Relaxed structures: PtSn2

In PtSn2, one Sn atom in 16 was replaced by Er or Lu. All runs used one cell of 24 atoms, in which the atoms and the lattice relaxed.

Lu substituting for Sn in PtSn2 (Fm-3m), 1 in 16, relaxed in r2SCAN (our DFT code):
{"group": "F-43m", "cell": {"a": 12.959}, "sites": [["Lu", "4a", 0, 0, 0], ["Pt", "16e", 0.1234, 0.1234, 0.6234], ["Pt", "16e", 0.1248, 0.1248, 0.1248], ["Sn", "4b", 0, 0, 0.5], ["Sn", "4c", 0.25, 0.25, 0.25], ["Sn", "4d", 0.25, 0.25, 0.75], ["Sn", "24f", 0, 0, 0.2481], ["Sn", "24g", 0.0008, 0.25, 0.25]]}

Lu substituting for Sn in PtSn2 (Fm-3m), 1 in 16, relaxed in PBEsol (our DFT code):
{"group": "F-43m", "cell": {"a": 12.904}, "sites": [["Lu", "4a", 0, 0, 0], ["Pt", "16e", 0.1235, 0.1235, 0.6235], ["Pt", "16e", 0.1248, 0.1248, 0.1248], ["Sn", "4b", 0, 0, 0.5], ["Sn", "4c", 0.25, 0.25, 0.25], ["Sn", "4d", 0.25, 0.25, 0.75], ["Sn", "24f", 0, 0, 0.2479], ["Sn", "24g", 0.0005, 0.25, 0.25]]}

Lu substituting for Sn in PtSn2 (Fm-3m), 1 in 16, relaxed in r2SCAN+SOC (our DFT code):
{"group": "F-43m", "cell": {"a": 12.946}, "sites": [["Lu", "4a", 0, 0, 0], ["Pt", "16e", 0.1232, 0.1232, 0.6232], ["Pt", "16e", 0.125, 0.125, 0.125], ["Sn", "4b", 0, 0, 0.5], ["Sn", "4c", 0.25, 0.25, 0.25], ["Sn", "4d", 0.25, 0.25, 0.75], ["Sn", "24f", 0, 0, 0.2477], ["Sn", "24g", 0.0007, 0.25, 0.25]]}

Lu substituting for Sn in PtSn2 (Fm-3m), 1 in 16, relaxed in HSE06 (our DFT code):
{"group": "F-43m", "cell": {"a": 12.935}, "sites": [["Lu", "4a", 0, 0, 0], ["Pt", "16e", 0.1233, 0.1233, 0.6233], ["Pt", "16e", 0.1252, 0.1252, 0.1252], ["Sn", "4b", 0, 0, 0.5], ["Sn", "4c", 0.25, 0.25, 0.25], ["Sn", "4d", 0.25, 0.25, 0.75], ["Sn", "24f", 0, 0, 0.2484], ["Sn", "24g", 0.0009, 0.25, 0.25]]}

Lu substituting for Sn in PtSn2 (Fm-3m), 1 in 16, relaxed in rev-vdW-DF2 (CP2K):
{"group": "F-43m", "cell": {"a": 13.189}, "sites": [["Lu", "4a", 0, 0, 0], ["Pt", "16e", 0.1234, 0.1234, 0.6234], ["Pt", "16e", 0.1234, 0.1234, 0.1234], ["Sn", "4b", 0, 0, 0.5], ["Sn", "4c", 0.25, 0.25, 0.25], ["Sn", "4d", 0.25, 0.25, 0.75], ["Sn", "24f", 0, 0, 0.2472], ["Sn", "24g", 0.0005, 0.25, 0.25]]}
